Relaxed structures: GaAlSTeSe

The Te and Se atoms of GaAlSTeSe were arranged in different patterns on the sites that they share. All patterns used one cell of 20 atoms with 8 of these sites, and the atoms and the lattice relaxed.

GaAlSTeSe (P1), P1 order with 71% unlike pairs, relaxed in HSE06 (VASP):
20
Lattice="3.4672 -6.0604 -0.0212 4.6288 -0.0316 6.5678 -5.4976 -5.9346 6.5525" pbc="T T T"
Se 2.117 -3.076 0.78
Al 2.063 -3.046 3.226
Ga -0.919 -5.016 3.322
Te 1.267 -8.849 3.943
Se 4.548 -7.046 4.074
S 1.169 -4.868 4.062
Ga 4.793 -7.175 6.525
Ga -2.003 -7.096 6.528
Al 1.105 -8.898 6.566
Al 4.435 -2.917 6.585
Te -0.072 -11.147 7.272
Se 3.416 -9.09 7.33
S 0.055 -7.129 7.34
Te 3.257 -5.166 7.29
S 3.385 -1.147 7.359
Al 3.362 -9.059 9.776
Ga 0.38 -11.029 9.871
Te -0.901 -8.802 10.514
S 2.469 -10.882 10.612
Se 2.38 -6.999 10.644

GaAlSTeSe (P1), P1 order with 71% unlike pairs, relaxed in PBEsol (GPAW):
20
Lattice="3.4219 -5.9451 -0.0352 4.5607 -0.0199 6.4826 -5.4903 -5.8433 6.5093" pbc="T T T"
Se 2.123 -3.116 0.742
Al 2.04 -3.001 3.19
Ga -0.939 -4.916 3.294
Te 1.26 -8.599 3.877
Se 4.407 -6.901 3.987
S 1.176 -4.837 4.06
Ga 4.682 -7.048 6.443
Al 1.05 -8.732 6.496
Ga -2.054 -6.987 6.474
Al 4.365 -2.848 6.5
Te -0.202 -10.952 7.182
Te 3.112 -5.068 7.187
S 6.768 -7.002 7.268
S 0.032 -6.941 7.299
Se -0.053 -3.075 7.256
Al 3.287 -8.906 9.668
Ga 0.307 -10.821 9.773
Te -0.916 -8.558 10.39
S 2.423 -10.741 10.538
Se 2.231 -6.86 10.501

GaAlSTeSe (P1), P1 order with 71% unlike pairs, relaxed in r2SCAN (VASP):
20
Lattice="3.4601 -6.0353 -0.0229 4.6292 -0.0239 6.5621 -5.5068 -5.9199 6.5461" pbc="T T T"
Se 2.118 -3.073 0.778
Al 2.061 -3.044 3.226
Ga -0.923 -5.008 3.321
Te 1.259 -8.811 3.936
Se 4.53 -7.02 4.066
S 1.169 -4.872 4.057
Ga -2.019 -7.067 6.523
Ga 4.779 -7.137 6.52
Al 1.099 -8.853 6.563
Al 4.437 -2.887 6.583
Te -0.097 -11.099 7.263
Se 3.41 -9.063 7.321
S 0.046 -7.077 7.325
Te 3.241 -5.133 7.283
S 3.384 -1.111 7.344
Al 3.352 -9.034 9.769
Ga 0.368 -10.997 9.864
Te -0.91 -8.765 10.502
S 2.461 -10.862 10.599
Se 2.361 -6.974 10.631

GaAlSTeSe (P1), relaxed in HSE06 (VASP):
20
Lattice="3.4069 -5.9428 0.03 4.8122 -0.0654 6.6767 -5.6227 -5.886 6.5068" pbc="T T T"
Te 2.194 -3.048 0.715
Ga -0.974 -4.821 3.23
Al 2.065 -2.924 3.339
Te 1.089 -8.612 3.985
S 1.079 -4.744 4.074
Se 4.553 -6.749 4.16
Ga -2.047 -6.801 6.511
Al 0.957 -8.752 6.608
Ga 4.874 -6.862 6.611
Al 4.471 -2.871 6.678
Te 0.085 -3.053 7.292
Se 0.001 -10.858 7.384
S 0.004 -6.92 7.356
S 6.924 -6.981 7.456
Se 3.515 -4.976 7.454
Ga 0.325 -10.768 9.837
Al 3.363 -8.871 9.946
Te -1.02 -8.616 10.562
S 2.377 -10.691 10.681
Se 2.445 -6.753 10.736

GaAlSTeSe (P1), relaxed in PBEsol (GPAW):
20
Lattice="3.3631 -5.8577 0.0176 4.7256 -0.0652 6.5932 -5.5728 -5.8013 6.463" pbc="T T T"
Te 2.208 -3.104 0.679
Ga -0.99 -4.735 3.206
Al 2.036 -2.882 3.299
Te 1.108 -8.39 3.922
Se 4.402 -6.642 4.08
S 1.089 -4.724 4.069
Al 0.932 -8.627 6.54
Ga 4.77 -6.781 6.533
Ga -2.061 -6.72 6.459
Al 4.4 -2.83 6.596
Te 0.103 -3.108 7.199
Se -0.102 -10.712 7.29
S 0.017 -6.773 7.321
Se 3.365 -4.915 7.346
S 6.848 -6.834 7.395
Ga 0.268 -10.597 9.743
Al 3.294 -8.744 9.836
Te -0.997 -8.395 10.441
S 2.347 -10.586 10.606
Se 2.297 -6.646 10.6

GaAlSTeSe (P1), relaxed in r2SCAN (VASP):
20
Lattice="3.4008 -5.9311 0.0285 4.7995 -0.0659 6.6702 -5.6146 -5.8739 6.5058" pbc="T T T"
Te 2.199 -3.051 0.714
Ga -0.979 -4.816 3.231
Al 2.059 -2.924 3.342
Te 1.094 -8.585 3.982
S 1.081 -4.755 4.065
Se 4.529 -6.739 4.153
Ga -2.049 -6.781 6.513
Al 0.955 -8.73 6.609
Ga 4.859 -6.843 6.61
Al 4.462 -2.86 6.676
S 0.01 -6.887 7.346
Te 0.091 -3.056 7.288
Se -0.016 -10.833 7.377
S 6.918 -6.949 7.442
Se 3.491 -4.963 7.445
Ga 0.314 -10.751 9.833
Al 3.352 -8.859 9.944
Te -1.014 -8.59 10.556
S 2.374 -10.69 10.667
Se 2.421 -6.744 10.727

GaAlSTeSe (P1), P1 order with 43% unlike pairs, relaxed in HSE06 (VASP):
20
Lattice="3.3507 -6.0504 -0.026 4.6318 -0.0621 6.5596 -5.6407 -5.9944 6.5533" pbc="T T T"
Te 2.151 -3.137 0.755
Ga -1.045 -4.819 3.23
Al 1.943 -2.917 3.357
Se 0.968 -8.909 3.929
Se 4.387 -6.837 4.118
S 0.967 -4.715 4.136
Al 0.98 -8.876 6.397
Ga -2.063 -7.036 6.512
Ga 4.611 -6.991 6.572
Al 4.262 -2.915 6.617
Te -0.231 -11.071 7.246
Se 3.306 -9.004 7.198
S 0.038 -7.074 7.216
Se 3.291 -5.025 7.342
S 6.645 -7.179 7.434
Al 3.287 -9.12 9.658
Ga 0.157 -10.941 9.853
S 2.282 -10.884 10.516
Te 2.099 -6.929 10.483
Te -1.161 -8.755 10.573

GaAlSTeSe (P1), P1 order with 43% unlike pairs, relaxed in PBEsol (GPAW):
20
Lattice="3.3203 -5.9458 -0.0413 4.5626 -0.0592 6.468 -5.6222 -5.8923 6.5066" pbc="T T T"
Te 2.156 -3.183 0.709
Ga -1.055 -4.727 3.203
Al 1.912 -2.875 3.306
Se 0.986 -8.662 3.865
Se 4.249 -6.706 4.025
S 0.985 -4.696 4.122
Al 0.955 -8.724 6.332
Ga -2.082 -6.942 6.456
Ga 4.522 -6.871 6.48
Al 4.201 -2.846 6.518
Te -0.32 -10.899 7.147
Se -0.029 -2.998 7.123
S 0.043 -6.908 7.188
Se 3.151 -4.934 7.22
S 6.584 -6.993 7.36
Al 3.227 -8.97 9.544
Ga 0.087 -10.731 9.747
Te 1.977 -6.799 10.341
S 2.236 -10.738 10.445
Te -1.171 -8.503 10.43

GaAlSTeSe (P1), P1 order with 43% unlike pairs, relaxed in r2SCAN (VASP):
20
Lattice="3.3519 -6.03 -0.0236 4.6317 -0.0655 6.5532 -5.6393 -5.9749 6.5492" pbc="T T T"
Te 2.152 -3.134 0.752
Ga -1.043 -4.809 3.232
Al 1.941 -2.919 3.359
Se 0.98 -8.871 3.929
Se 4.369 -6.821 4.116
S 0.975 -4.728 4.129
Al 0.991 -8.835 6.397
Ga -2.056 -7.009 6.511
Ga 4.606 -6.963 6.571
Al 4.26 -2.896 6.617
Te -0.232 -11.032 7.242
Se 3.317 -8.989 7.191
S 0.05 -7.027 7.208
Se 3.276 -5.004 7.335
S 6.645 -7.133 7.429
Al 3.299 -9.108 9.653
Ga 0.152 -10.911 9.851
S 2.283 -10.871 10.506
Te 2.101 -6.917 10.474
Te -1.161 -8.718 10.564

GaAlSTeSe (P1), P1 order with 36% unlike pairs, relaxed in HSE06 (VASP):
20
Lattice="3.3528 -6.0449 -0.0131 4.6237 -0.0822 6.5592 -5.6223 -5.991 6.5653" pbc="T T T"
Te 2.157 -3.174 0.662
Ga -1.075 -4.888 3.287
Al 1.963 -3.041 3.279
Se 1.004 -8.934 3.978
Te 4.204 -6.817 4.048
S 0.967 -4.801 4.133
Al 1.006 -8.858 6.433
Ga -2.043 -7.035 6.461
Ga 4.6 -6.999 6.644
Al 4.235 -2.95 6.618
Te -0.199 -11.058 7.217
S 0.033 -7.066 7.232
Se 3.304 -8.989 7.303
Se 3.259 -5.053 7.411
S 6.653 -7.197 7.463
Ga 0.208 -10.861 9.827
Al 3.292 -9.022 9.751
S 2.311 -10.817 10.544
Te -1.157 -8.702 10.573
Se 2.284 -6.966 10.568

GaAlSTeSe (P1), P1 order with 36% unlike pairs, relaxed in PBEsol (GPAW):
20
Lattice="3.3263 -5.9443 -0.0273 4.5518 -0.0849 6.4668 -5.5993 -5.8878 6.522" pbc="T T T"
Te 2.163 -3.224 0.618
Al 1.94 -3.001 3.232
Ga -1.088 -4.796 3.262
Se 1.026 -8.69 3.915
Te 4.088 -6.693 3.956
S 0.977 -4.776 4.129
Al 0.983 -8.707 6.371
Ga -2.065 -6.942 6.416
Ga 4.518 -6.887 6.544
Al 4.174 -2.89 6.518
Te -0.285 -10.888 7.123
Se 3.291 -8.934 7.187
S 0.036 -6.903 7.207
Se 3.123 -4.972 7.29
S 6.598 -7.024 7.389
Al 3.233 -8.878 9.636
Ga 0.15 -10.659 9.726
Te -1.156 -8.456 10.437
Se 2.145 -6.848 10.427
S 2.279 -10.685 10.468

GaAlSTeSe (P1), P1 order with 36% unlike pairs, relaxed in r2SCAN (VASP):
20
Lattice="3.3542 -6.0272 -0.0101 4.6246 -0.0858 6.5547 -5.6169 -5.9725 6.5597" pbc="T T T"
Te 2.157 -3.174 0.662
Ga -1.077 -4.881 3.286
Al 1.967 -3.048 3.284
Se 1.014 -8.901 3.977
Te 4.201 -6.802 4.047
S 0.967 -4.813 4.131
Al 1.018 -8.822 6.432
Ga -2.036 -7.011 6.459
Ga 4.596 -6.973 6.643
Al 4.234 -2.932 6.621
Te -0.196 -11.023 7.214
S 0.045 -7.024 7.224
Se 3.315 -8.975 7.296
Se 3.244 -5.034 7.406
S 6.652 -7.157 7.462
Al 3.305 -9.007 9.746
Ga 0.219 -10.832 9.826
S 2.328 -10.809 10.531
Te -1.145 -8.667 10.566
Se 2.28 -6.957 10.559
